Relaxed structures: Ni3Fe3Cu2

In Ni3Fe3Cu2, every Ni atom was replaced by Co, Ir or Pt. Each began in the structure of Ni3Fe3Cu2, and the atoms and the lattice relaxed within its symmetry.

Ni3Fe3Cu2 (Cmmm), spin-polarized, relaxed in r2SCAN:
{"group": "Cmmm", "cell": {"a": 6.884, "b": 7.346, "c": 3.569}, "sites": [["Cu", "4e", 0.25, 0.25, 0], ["Fe", "2b", 0, 0.5, 0], ["Fe", "4h", 0.2434, 0, 0.5], ["Ni", "2a", 0, 0, 0], ["Ni", "4j", 0, 0.2546, 0.5]]}

Co3Fe3Cu2 (Cmmm), spin-polarized, relaxed in PBEsol:
{"group": "Cmmm", "cell": {"a": 6.993, "b": 7.078, "c": 3.532}, "sites": [["Co", "2a", 0, 0, 0], ["Co", "4j", 0, 0.2507, 0.5], ["Cu", "4e", 0.25, 0.25, 0], ["Fe", "2b", 0, 0.5, 0], ["Fe", "4h", 0.2469, 0, 0.5]]}

Ir3Fe3Cu2 (Cmmm), spin-polarized, relaxed in HSE06:
{"group": "Cmmm", "cell": {"a": 6.952, "b": 7.752, "c": 3.918}, "sites": [["Cu", "4e", 0.25, 0.25, 0], ["Fe", "2b", 0, 0.5, 0], ["Fe", "4h", 0.2496, 0.5, 0.5], ["Ir", "2a", 0, 0, 0], ["Ir", "4j", 0, 0.2547, 0.5]]}

Pt3Fe3Cu2 (Cmmm), spin-polarized, relaxed in PBEsol:
{"group": "Cmmm", "cell": {"a": 7.151, "b": 7.744, "c": 3.756}, "sites": [["Cu", "4e", 0.25, 0.25, 0], ["Fe", "2b", 0, 0.5, 0], ["Fe", "4h", 0.2495, 0.5, 0.5], ["Pt", "2a", 0, 0, 0], ["Pt", "4j", 0, 0.263, 0.5]]}

Pt3Fe3Cu2 (Cmmm), spin-polarized, relaxed in HSE06:
{"group": "Cmmm", "cell": {"a": 7.154, "b": 8.0, "c": 3.828}, "sites": [["Cu", "4e", 0.25, 0.25, 0], ["Fe", "2b", 0, 0.5, 0], ["Fe", "4h", 0.2472, 0, 0.5], ["Pt", "2a", 0, 0, 0], ["Pt", "4j", 0, 0.2636, 0.5]]}

Pt3Fe3Cu2 (Cmmm), spin-polarized, relaxed in HSE12s:
{"group": "Cmmm", "cell": {"a": 7.246, "b": 7.986, "c": 3.932}, "sites": [["Cu", "4e", 0.25, 0.25, 0], ["Fe", "2b", 0, 0.5, 0], ["Fe", "4h", 0.2419, 0, 0.5], ["Pt", "2a", 0, 0, 0], ["Pt", "4j", 0, 0.262, 0.5]]}

Pt3Fe3Cu2 (Cmmm), held on the lattice of Ni3Fe3Cu2, spin-polarized, relaxed in r2SCAN:
{"group": "Cmmm", "cell": {"a": 6.885, "b": 7.347, "c": 3.57}, "sites": [["Cu", "4e", 0.25, 0.25, 0], ["Fe", "2b", 0, 0.5, 0], ["Fe", "4h", 0.2496, 0.5, 0.5], ["Pt", "2a", 0, 0, 0], ["Pt", "4j", 0, 0.2625, 0.5]]}

Pt3Fe3Cu2 (Cmmm), held on the lattice of Ni3Fe3Cu2, spin-polarized, relaxed in PBEsol:
{"group": "Cmmm", "cell": {"a": 6.88, "b": 7.248, "c": 3.52}, "sites": [["Cu", "4e", 0.25, 0.25, 0], ["Fe", "2b", 0, 0.5, 0], ["Fe", "4h", 0.2473, 0.5, 0.5], ["Pt", "2a", 0, 0, 0], ["Pt", "4j", 0, 0.2617, 0.5]]}

Pt3Fe3Cu2 (Cmmm), held on the lattice of Ni3Fe3Cu2, spin-polarized, relaxed in HSE06:
{"group": "Cmmm", "cell": {"a": 6.993, "b": 7.525, "c": 3.624}, "sites": [["Cu", "4e", 0.25, 0.25, 0], ["Fe", "2b", 0, 0.5, 0], ["Fe", "4h", 0.2493, 0, 0.5], ["Pt", "2a", 0, 0, 0], ["Pt", "4j", 0, 0.2623, 0.5]]}
